Relaxed structures: Cu

Films of Cu were cut with (001), (110), (111) or (311) faces. Each has the bulk's composition, and bare surfaces. The in-plane lattice was held at the bulk's, and all atoms relaxed.

The (001) surface of Cu (Fm-3m), 10.7 Å film, relaxed in PBEsol:
6
Lattice="2.5189 0 0 0 2.5189 0 0 0 21.9058" pbc="T T F"
Cu 1.259 1.259 6.556
Cu 0 0 8.281
Cu 1.259 1.259 10.064
Cu 0 0 11.842
Cu 1.259 1.259 13.625
Cu 0 0 15.35

The (110) surface of Cu (Fm-3m), 11.3 Å film, relaxed in PBEsol:
9
Lattice="2.5189 0 0 0 3.5623 0 0 0 23.0757" pbc="T T F"
Cu 1.259 1.781 6.596
Cu 0 0 7.734
Cu 1.259 1.781 9.039
Cu 0 0 10.283
Cu 1.259 1.781 11.538
Cu 0 0 12.793
Cu 1.259 1.781 14.037
Cu 0 0 15.342
Cu 1.259 1.781 16.479

The (311) surface of Cu (Fm-3m), 10.7 Å film, relaxed in PBEsol:
10
Lattice="2.5189 0 0 -1.2595 4.1772 0 0 0 22.6667" pbc="T T F"
Cu 0 2.283 6.604
Cu 1.259 0.384 7.535
Cu 1.259 2.684 8.652
Cu 0 0.767 9.722
Cu 0 3.041 10.791
Cu 1.259 1.136 11.875
Cu 1.259 3.41 12.944
Cu 0 1.493 14.014
Cu 0 3.793 15.131
Cu 1.259 1.895 16.063
